Relaxed structures: InSc3O6

Biaxial strain was applied to InSc3O6 in the (0001) plane. Positive strain is tensile. The atoms and the rest of the lattice relaxed, so that the only stress is the imposed one.

InSc3O6 (R3), -2% biaxial strain in the (0001) plane, relaxed in PBE (VASP):
{"group": "R3", "cell": {"a": 5.309, "c": 14.782}, "sites": [["In", "3a", 0, 0, 0.6431], ["O", "9b", 0.029, 0.359, 0.4185], ["O", "9b", 0.0452, 0.6809, 0.9161], ["Sc", "3a", 0, 0, 0.1454], ["Sc", "3a", 0, 0, 0.3547], ["Sc", "3a", 0, 0, 0.853]]}

InSc3O6 (R3), -1% biaxial strain in the (0001) plane, relaxed in PBE (VASP):
{"group": "R3", "cell": {"a": 5.364, "c": 14.643}, "sites": [["In", "3a", 0, 0, 0.6422], ["O", "9b", 0.0296, 0.3596, 0.4186], ["O", "9b", 0.0456, 0.6806, 0.9161], ["Sc", "3a", 0, 0, 0.1448], ["Sc", "3a", 0, 0, 0.3554], ["Sc", "3a", 0, 0, 0.8535]]}

InSc3O6 (R3), +1% biaxial strain in the (0001) plane, relaxed in PBE (VASP):
{"group": "R3", "cell": {"a": 5.472, "c": 14.377}, "sites": [["In", "3a", 0, 0, 0.3594], ["O", "9b", 0.0035, 0.3062, 0.2479], ["O", "9b", 0.0132, 0.7129, 0.7505], ["Sc", "3a", 0, 0, 0.1457], ["Sc", "3a", 0, 0, 0.6432], ["Sc", "3a", 0, 0, 0.8564]]}

InSc3O6 (R3), +2% biaxial strain in the (0001) plane, relaxed in PBE (VASP):
{"group": "R3", "cell": {"a": 5.526, "c": 14.251}, "sites": [["In", "3a", 0, 0, 0.6399], ["O", "9b", 0.0312, 0.3609, 0.4189], ["O", "9b", 0.0465, 0.6794, 0.9161], ["Sc", "3a", 0, 0, 0.1431], ["Sc", "3a", 0, 0, 0.3574], ["Sc", "3a", 0, 0, 0.8546]]}

InSc3O6 (R3), +2% biaxial strain in the (0001) plane, other dimensions held, relaxed in PBE (VASP):
{"group": "R3", "cell": {"a": 5.526, "c": 14.507}, "sites": [["In", "3a", 0, 0, 0.6409], ["O", "9b", 0.0305, 0.3602, 0.4188], ["O", "9b", 0.0461, 0.6797, 0.916], ["Sc", "3a", 0, 0, 0.144], ["Sc", "3a", 0, 0, 0.3566], ["Sc", "3a", 0, 0, 0.854]]}
